Relaxed structures: TaNbC2

In TaNbC2, every Nb atom was replaced by V or Ru. Each began in the structure of TaNbC2, and the atoms and the lattice relaxed within its symmetry.

TaNbC2 (P-6), relaxed in WC (Quantum ESPRESSO):
{"group": "P-6", "cell": {"a": 5.27, "c": 5.996}, "sites": [["C", "6l", 0.0713, 0.3335, 0.2473], ["Nb", "1a", 0, 0, 0], ["Nb", "1b", 0, 0, 0.5], ["Nb", "1d", "1/3", "2/3", 0.5], ["Ta", "1c", "1/3", "2/3", 0], ["Ta", "2i", "2/3", "1/3", 0.2642]]}

TaNbC2 (P-6), relaxed in revPBE (SIESTA):
{"group": "P-6", "cell": {"a": 5.342, "c": 6.038}, "sites": [["C", "6l", 0.0675, 0.3338, 0.2467], ["Nb", "1a", 0, 0, 0], ["Nb", "1b", 0, 0, 0.5], ["Nb", "1d", "1/3", "2/3", 0.5], ["Ta", "1c", "1/3", "2/3", 0], ["Ta", "2i", "2/3", "1/3", 0.2646]]}

TaVC2 (P-6), unstable to distortion according to a learned potential, relaxed in r2SCAN (VASP):
{"group": "P-6", "cell": {"a": 5.06, "c": 5.817}, "sites": [["C", "6l", 0.0866, 0.3262, 0.2599], ["Ta", "1c", "1/3", "2/3", 0], ["Ta", "2i", "2/3", "1/3", 0.2403], ["V", "1a", 0, 0, 0], ["V", "1b", 0, 0, 0.5], ["V", "1d", "1/3", "2/3", 0.5]]}

TaVC2 (P-6), unstable to distortion according to a learned potential, relaxed in WC (Quantum ESPRESSO):
{"group": "P-6", "cell": {"a": 5.002, "c": 5.827}, "sites": [["C", "6l", 0.0932, 0.3253, 0.2589], ["Ta", "1c", "1/3", "2/3", 0], ["Ta", "2i", "2/3", "1/3", 0.2445], ["V", "1a", 0, 0, 0], ["V", "1b", 0, 0, 0.5], ["V", "1d", "1/3", "2/3", 0.5]]}

TaVC2 (P-6), unstable to distortion according to a learned potential, relaxed in revPBE (SIESTA):
{"group": "P-6", "cell": {"a": 5.091, "c": 5.869}, "sites": [["C", "6l", 0.0868, 0.3262, 0.2588], ["Ta", "1c", "1/3", "2/3", 0], ["Ta", "2i", "2/3", "1/3", 0.2434], ["V", "1a", 0, 0, 0], ["V", "1b", 0, 0, 0.5], ["V", "1d", "1/3", "2/3", 0.5]]}

TaRuC2 (P-6), relaxed in PBEsol (GPAW):
{"group": "P-6", "cell": {"a": 5.211, "c": 5.627}, "sites": [["C", "6l", 0.0618, 0.3304, 0.2585], ["Ru", "1a", 0, 0, 0], ["Ru", "1b", 0, 0, 0.5], ["Ru", "1d", "1/3", "2/3", 0.5], ["Ta", "1c", "1/3", "2/3", 0], ["Ta", "2i", "2/3", "1/3", 0.2482]]}

TaRuC2 (P-6), relaxed in WC (Quantum ESPRESSO):
{"group": "P-6", "cell": {"a": 5.224, "c": 5.634}, "sites": [["C", "6l", 0.0615, 0.3304, 0.2583], ["Ru", "1a", 0, 0, 0], ["Ru", "1b", 0, 0, 0.5], ["Ru", "1d", "1/3", "2/3", 0.5], ["Ta", "1c", "1/3", "2/3", 0], ["Ta", "2i", "2/3", "1/3", 0.2479]]}

TaRuC2 (P-6), relaxed in revPBE (SIESTA):
{"group": "P-6", "cell": {"a": 5.285, "c": 5.708}, "sites": [["C", "6l", 0.0598, 0.3313, 0.2579], ["Ru", "1a", 0, 0, 0], ["Ru", "1b", 0, 0, 0.5], ["Ru", "1d", "1/3", "2/3", 0.5], ["Ta", "1c", "1/3", "2/3", 0], ["Ta", "2i", "2/3", "1/3", 0.2474]]}

TaVC2 (P-6), held on the lattice of TaNbC2, relaxed in r2SCAN (VASP):
{"group": "P-6", "cell": {"a": 5.313, "c": 6.006}, "sites": [["C", "6l", 0.072, 0.3286, 0.2609], ["Ta", "1c", "1/3", "2/3", 0], ["Ta", "2i", "2/3", "1/3", 0.2334], ["V", "1a", 0, 0, 0], ["V", "1b", 0, 0, 0.5], ["V", "1d", "1/3", "2/3", 0.5]]}

TaVC2 (P-6), held on the lattice of TaNbC2, relaxed in PBEsol (GPAW):
{"group": "P-6", "cell": {"a": 5.242, "c": 6.007}, "sites": [["C", "6l", 0.0786, 0.3275, 0.2589], ["Ta", "1c", "1/3", "2/3", 0], ["Ta", "2i", "2/3", "1/3", 0.2373], ["V", "1a", 0, 0, 0], ["V", "1b", 0, 0, 0.5], ["V", "1d", "1/3", "2/3", 0.5]]}

TaVC2 (P-6), held on the lattice of TaNbC2, relaxed in WC (Quantum ESPRESSO):
{"group": "P-6", "cell": {"a": 5.271, "c": 5.993}, "sites": [["C", "6l", 0.0759, 0.3276, 0.2596], ["Ta", "1c", "1/3", "2/3", 0], ["Ta", "2i", "2/3", "1/3", 0.2371], ["V", "1a", 0, 0, 0], ["V", "1b", 0, 0, 0.5], ["V", "1d", "1/3", "2/3", 0.5]]}

TaVC2 (P-6), held on the lattice of TaNbC2, relaxed in revPBE (SIESTA):
{"group": "P-6", "cell": {"a": 5.342, "c": 6.038}, "sites": [["C", "6l", 0.0718, 0.3286, 0.2594], ["Ta", "1c", "1/3", "2/3", 0], ["Ta", "2i", "2/3", "1/3", 0.2363], ["V", "1a", 0, 0, 0], ["V", "1b", 0, 0, 0.5], ["V", "1d", "1/3", "2/3", 0.5]]}
